Relaxed structures: Li2CrF6

In Li2CrF6, one Li atom in 8 was replaced by Zn or Pd. All runs used one cell of 36 atoms, in which the atoms and the lattice relaxed.

Li2CrF6 (P42/mnm), spin-polarized, relaxed in r2SCAN:
{"group": "P4_2/mnm", "cell": {"a": 4.56, "c": 8.817}, "sites": [["Cr", "2a", 0, 0, 0], ["F", "4g", 0.2188, 0.2188, 0.5], ["F", "8j", 0.1933, 0.1933, 0.1528], ["Li", "4e", 0, 0, 0.3345]]}

Li2CrF6 (P42/mnm), spin-polarized, relaxed in r2SCAN+rVV10:
{"group": "P4_2/mnm", "cell": {"a": 4.532, "c": 8.764}, "sites": [["Cr", "2a", 0, 0, 0], ["F", "4g", 0.2175, 0.2175, 0.5], ["F", "8j", 0.1942, 0.1942, 0.1537], ["Li", "4e", 0, 0, 0.3344]]}

Li2CrF6 (P42/mnm), spin-polarized, relaxed in PBE0:
{"group": "P4_2/mnm", "cell": {"a": 4.596, "c": 8.881}, "sites": [["Cr", "2a", 0, 0, 0], ["F", "4g", 0.2225, 0.2225, 0.5], ["F", "8j", 0.1913, 0.1913, 0.1507], ["Li", "4e", 0, 0, 0.3343]]}

Zn substituting for Li in Li2CrF6 (P42/mnm), 1 in 8, spin-polarized, relaxed in r2SCAN:
36
Lattice="-4.5862 4.5862 0.0196 -4.5736 -4.5736 0.0195 4.6178 -0.0063 8.8644" pbc="T T T"
Cr 0 0 0.013
F -1.324 1.324 0.024
F -3.262 3.262 0.032
Cr -4.58 0.006 0.059
F -3.681 -3.687 1.383
Li -2.281 -2.287 1.437
F -5.463 -0.882 1.395
F -0.881 -0.887 1.371
F -3.685 0.895 1.387
Li -2.286 2.293 1.569
Li -4.567 0.006 3.002
Li 0.013 0 2.957
F -3.166 -1.394 3.065
F -5.967 1.407 3.077
F -1.399 1.412 3.116
F -3.161 3.174 3.123
Cr -2.268 -2.287 4.379
F -0.977 -0.996 4.423
F 1.015 0.996 4.415
F -5.561 -0.993 4.483
F -3.561 1.006 4.475
Cr -2.274 2.293 4.471
F -1.377 -3.172 5.81
F -3.147 -1.401 5.817
F 1.432 -1.407 5.799
Li 0.025 0 5.84
F -1.382 1.407 5.811
Li -4.555 0.006 5.95
Zn -2.255 -2.287 7.425
Li -2.261 2.293 7.442
F -0.849 -0.881 7.493
F -3.665 0.889 7.539
F 0.913 0.881 7.485
F -0.857 3.697 7.527
F 1.328 -1.29 8.877
F -1.252 1.29 8.888

Zn substituting for Li in Li2CrF6 (P42/mnm), 1 in 8, spin-polarized, relaxed in PBEsol:
36
Lattice="-4.602 4.6021 0.0196 -4.5962 -4.5962 0.0196 4.6371 -0.0029 8.886" pbc="T T T"
Cr 0 0 0.004
F -1.33 1.33 0.02
F -3.272 3.272 0.029
Cr -4.599 0.003 0.059
F -0.88 -0.886 1.344
F -3.705 -3.71 1.356
Li -2.292 -2.298 1.446
F -5.479 -0.883 1.392
F -3.707 0.889 1.385
Li -2.294 2.301 1.576
Li -4.586 0.003 3.019
Li 0.013 0 2.981
F -3.174 -1.409 3.082
F -5.998 1.415 3.094
F -1.402 1.415 3.128
F -3.174 3.187 3.135
Cr -2.279 -2.298 4.398
F -0.989 -1.008 4.439
F 1.027 1.008 4.431
F -5.586 -1.003 4.494
F -3.574 1.009 4.486
Cr -2.282 2.301 4.481
F -1.389 -3.182 5.829
F -3.157 -1.414 5.837
F 1.438 -1.413 5.809
F -1.388 1.413 5.821
Li -4.574 0.003 5.935
Li 0.025 0 5.858
Li -2.269 2.301 7.443
Zn -2.266 -2.298 7.452
F -0.851 -0.883 7.519
F 0.915 0.883 7.512
F -3.685 0.884 7.574
F -0.852 3.718 7.562
F 1.327 -1.289 8.895
F -1.251 1.289 8.906

Zn substituting for Li in Li2CrF6 (P42/mnm), 1 in 8, spin-polarized, relaxed in r2SCAN+rVV10:
36
Lattice="-4.559 4.5591 0.0195 -4.5481 -4.5482 0.0194 4.5913 -0.0055 8.8146" pbc="T T T"
F -3.265 -1.283 0.013
Cr 0 0 0.018
F -5.842 1.294 0.024
F -1.321 1.321 0.033
F -3.238 3.238 0.041
Cr -4.553 0.005 0.061
F -3.656 -3.662 1.387
Li -2.268 -2.274 1.428
F -5.435 -0.882 1.396
F -0.88 -0.886 1.375
F -3.66 0.893 1.389
Li -2.273 2.28 1.56
Li 0.013 0 2.939
F -3.152 -1.383 3.036
Li -4.541 0.005 2.987
F -5.929 1.394 3.047
F -1.386 1.4 3.092
F -3.146 3.159 3.099
Cr -2.256 -2.274 4.348
F -0.967 -0.986 4.396
F -3.546 0.994 4.449
F 1.004 0.986 4.388
Cr -2.261 2.28 4.446
F -5.523 -0.983 4.458
F -1.364 -3.16 5.774
F -3.135 -1.388 5.782
F 1.419 -1.395 5.774
Li 0.025 0 5.809
F -1.37 1.395 5.786
Li -4.528 0.005 5.917
Zn -2.243 -2.274 7.381
F -0.844 -0.876 7.442
F 0.908 0.876 7.435
Li -2.248 2.28 7.4
F -3.64 0.887 7.493
F -0.855 3.672 7.481

Zn substituting for Li in Li2CrF6 (P42/mnm), 1 in 8, spin-polarized, relaxed in PBE0:
36
Lattice="-4.6538 4.6538 0.0199 -4.5927 -4.5927 0.0196 4.6615 -0.0305 8.9484" pbc="T T T"
F -3.362 -1.231 0.015
Cr 0 0 0.005
F -5.885 1.292 0.026
F -1.366 1.366 0.019
F -3.288 3.288 0.028
Cr -4.623 0.031 0.059
F -3.677 -3.683 1.419
F -0.903 -0.909 1.407
F -5.486 -0.838 1.386
F -3.749 0.899 1.379
Li -2.29 -2.296 1.455
Li -2.32 2.327 1.527
Li 0.012 0 2.859
Li -4.61 0.031 3.076
F -3.173 -1.407 3.174
F -1.435 1.448 3.152
F -6.047 1.468 3.186
F -3.192 3.206 3.16
Cr -2.277 -2.296 4.456
F -5.621 -0.986 4.51
F -1.011 -1.03 4.487
F -3.588 1.047 4.502
F 1.049 1.03 4.478
Cr -2.308 2.327 4.49
F 1.459 -1.434 5.797
F -1.409 1.434 5.809
F -1.402 -3.166 5.862
F -3.141 -1.427 5.87
Li 0.025 0 5.896
Li -4.597 0.031 6.099
Li -2.295 2.327 7.454
Zn -2.264 -2.296 7.553
F -0.832 -0.864 7.587
F -3.689 0.933 7.573
F 0.897 0.864 7.58
F -0.901 3.721 7.561

Pd substituting for Li in Li2CrF6 (P42/mnm), 1 in 8, spin-polarized, relaxed in r2SCAN:
36
Lattice="-4.6047 4.6047 0.0202 -4.6175 -4.6176 0.0197 4.6488 0.007 8.9401" pbc="T T T"
F -3.322 -1.302 0.024
F -5.922 1.298 0.035
Cr -4.622 -0.002 0.084
Cr -0.01 0.003 0.053
F -1.326 1.32 0.136
F -3.297 3.291 0.146
F -3.734 -3.727 1.419
Li -2.315 -2.303 1.436
F -5.512 -0.898 1.415
F -0.892 -0.885 1.407
F -3.72 0.893 1.407
Li -2.304 2.304 1.652
Li -4.606 -0.006 3.025
Li -0.002 0.007 3.004
F -3.204 -1.408 3.063
F -6.009 1.398 3.08
F -1.417 1.424 3.168
F -3.18 3.187 3.182
Cr -2.299 -2.307 4.369
F -1.001 -1.007 4.443
F 1.018 1.013 4.435
F -5.623 -1.024 4.535
F -3.581 1.017 4.526
Cr -2.293 2.305 4.529
F -1.379 -3.221 5.792
F -3.211 -1.389 5.796
Li 0.019 -0.002 5.841
F 1.431 -1.414 5.861
F -1.401 1.419 5.867
Li -4.597 -0.002 5.998
Pd -2.289 -2.304 7.496
F -0.827 -0.843 7.533
F 0.868 0.852 7.526
Li -2.284 2.309 7.535
F -3.715 0.87 7.643
F -0.845 3.74 7.631

Pd substituting for Li in Li2CrF6 (P42/mnm), 1 in 8, spin-polarized, relaxed in PBEsol:
36
Lattice="-4.6239 4.6239 0.0201 -4.6195 -4.6196 0.0197 4.6597 -0.0018 8.9576" pbc="T T T"
F -3.332 -1.294 0.017
Cr -0.01 0.003 0.04
F -5.931 1.305 0.028
Cr -4.632 0.005 0.083
F -1.336 1.33 0.122
F -3.307 3.3 0.13
F -3.737 -3.73 1.4
Li -2.314 -2.307 1.431
F -5.518 -0.886 1.403
F -0.891 -0.884 1.388
F -3.734 0.897 1.395
Li -2.315 2.315 1.665
Li 0.003 0.003 3.006
F -3.203 -1.41 3.089
Li -4.62 0.006 3.063
F -6.035 1.421 3.1
F -1.423 1.43 3.181
F -3.194 3.2 3.188
Cr -2.302 -2.306 4.389
F 1.022 1.017 4.449
F -5.626 -1.009 4.547
F -1.005 -1.01 4.458
F -3.599 1.019 4.538
Cr -2.303 2.315 4.54
F -1.39 -3.211 5.818
F -3.2 -1.402 5.827
Li 0.014 0.004 5.836
F 1.437 -1.419 5.869
F -1.407 1.425 5.882
Li -4.607 0.005 6.002
Pd -2.288 -2.307 7.523
Li -2.29 2.315 7.529
F -0.836 -0.854 7.558
F 0.88 0.861 7.551
F -0.854 3.752 7.648
F -3.727 0.879 7.66
